V3Se4Te2 (P3m1)

V3Se4Te2 was modelled from Mo3Se4Te2 (P3m1) by replacing Mo by V.

How was it computed?
VASP relaxed the cell in r2SCAN+D3(BJ), with PBE PAW potentials (V_sv, Se, Te), a 500 eV cutoff, Gaussian smearing of 0.1 eV. That geometry also served for the hybrid HSE06+D3(BJ) (VASP). A copy was also relaxed with rev-vdW-DF2 (VASP).

Computing times, on virtual CPUs of a shared Intel Xeon server
Method | k-points | One run
r2SCAN+D3(BJ) (VASP) | 10×10×2 | not given
r2SCAN+D3(BJ) (GPAW) | 10×10×2 | 5.1 min on 8 CPUs
rev-vdW-DF2 (VASP) | 10×10×2 | not given
HSE06+D3(BJ) (VASP) | 10×10×2 | not given
PBEsol+DMFT (w2dynamics) | 12×12×2 | not given
One run is the wall time to compute the 9-atom cell from scratch, at fixed geometry with those k-points, plus any analysis of its bands, orbitals and charges, which differs between methods. HSE06+D3(BJ) (VASP) takes its exact exchange from every second k-point along each axis. DMFT's k-points and times are for primitive cells, which can have fewer atoms, and one run covers its bands and all the iterations of its loop.

A machine-learned potential finds that this structure, once disturbed, distorts and gains at least 17 meV per atom. r2SCAN+D3(BJ) tends to overstate a metal's moments. HSE06+D3(BJ) tends to make a metal's bands too wide and its moments too large, so a GGA is often nearer to measurement. The density of states is a broadened average over interpolated bands, and can be 20% or more from the value at the Fermi level itself. The spins were started parallel, and another order may lie lower.

What does the calculation predict?
Property | r2SCAN+D3(BJ) | HSE06+D3(BJ) | rev-vdW-DF2
Formation energy (eV/atom) | −0.652 | n/a | −0.543
Spin moment per atom (μB) | 0.34 | 0.36 | 0.29
Volume per atom (Å³) | 22.72 | n/a | 22.24
Density of states at E_F (states/eV per atom) | 0.20 | 0.11 | 0.60

It has no band gap in r2SCAN+D3(BJ), and the states at the Fermi level are mainly V d. It has none in HSE06+D3(BJ) either. Dynamical mean-field theory (PBEsol+DMFT in w2dynamics; U = 4.9 eV and J = 0.64 eV on V d; a static U of 3 eV on Se p and 2 eV on Te p) describes the paramagnet at 600 K. Such results depend on U and J, and some true Mott insulators stay metals. The paramagnet is a metal whose quasiparticles are damped, so its mass enhancement is rough. It has a mass enhancement of 1.7 and unscreened d moments of up to 0.8 μB.

Where are the atoms?
The crystal is trigonal (P3m1). Its primitive cell in JSON:
{"lattice_angstrom": [[3.4155, 0.0, 0.0], [-1.7077, 2.9579, 0.0], [0.0, 0.0, 20.2436]], "species": ["Se", "Se", "Se", "Se", "V", "V", "V", "Te", "Te"], "fractional": [[0.0, 0.0, 0.5928], [0.0, 0.0, 0.7469], [0.3333, 0.6667, 0.2822], [0.3333, 0.6667, 0.4363], [0.0, 0.0, 0.0005], [0.0, 0.0, 0.3593], [0.3333, 0.6667, 0.6698], [0.3333, 0.6667, 0.0893], [0.3333, 0.6667, 0.9118]]}